Computed properties of Ga3AlSeTe3S2 (Cm)

Ga3AlSeTe3S2 was derived from Ga3AlSeTe5 (Cm; itself made from Ga2Te3 by substitution) by replacing 40% of the Te by S in an ordered pattern.

Method
r2SCAN: meta-GGA DFT (our DFT code), gave the structure
HSE06: hybrid DFT (our DFT code), at the r2SCAN geometry
PBEsol: plane-wave DFT (our DFT code), relaxed for itself
HISS: hybrid DFT (our DFT code), at the r2SCAN geometry

Computing times, on virtual CPUs of a shared Intel Xeon server
Method | k-points | One run
r2SCAN (our DFT code) | 8×8×8 | 5.3 min on 8 CPUs
r2SCAN (VASP) | 8×8×8 | not given
PBEsol (our DFT code) | 8×8×8 | 2.3 min on 6 CPUs
HSE06 (our DFT code) | 5×5×5 | 5.8 min on 6 CPUs
HISS (our DFT code) | 5×5×5 | 5.4 min on 6 CPUs
One run is the wall time to compute the 10-atom cell from scratch, at fixed geometry with those k-points, plus any analysis of its bands, orbitals and charges, which differs between methods.

Spin-orbit coupling is left out of the properties listed below, though the crystal holds Te. The formation energy's elemental references include the S8 molecule. HISS is a doubly range-separated hybrid on PBE, with exact exchange only at middle range. The density of states is a broadened average over interpolated bands, and can be 20% or more from the value at the Fermi level itself.

Properties
Property | Method and value
Band gap (eV) | r2SCAN gives 0.24, HSE06 gives 0.67, PBEsol gives 0.00, HISS gives 0.93
Formation energy (eV/atom) | r2SCAN gives −0.594, PBEsol gives −0.452
Volume per atom (Å³) | r2SCAN gives 27.73, PBEsol gives 26.59
Density of states within 0.4 eV of E_F (states/eV per atom) | PBEsol gives 0.09

Stability
Its r2SCAN energy of mixing from Ga3AlSeTe5 and Ga3AlSeS5 in the Cm structure is +59 meV/atom.

Structure
The crystal is monoclinic (Cm). Its primitive cell in POSCAR format:
Ga3AlSeTe3S2
1.0
0 -3.9669 0
-6.5613 1.9835 -0.0886
-1.6574 1.9835 -10.6753
Al Ga Se Te S
1 3 1 3 2
Direct
0.3264 0.4801 0.1728
0.3343 0.9867 0.6818
0.6547 0.4877 0.8216
0.6642 0.0018 0.3266
0.4982 0.1261 0.8702
0.8387 0.646 0.0314
0.8466 0.1529 0.5403
0.4976 0.6133 0.3818
0.1696 0.6272 0.7121
0.1697 0.1282 0.2113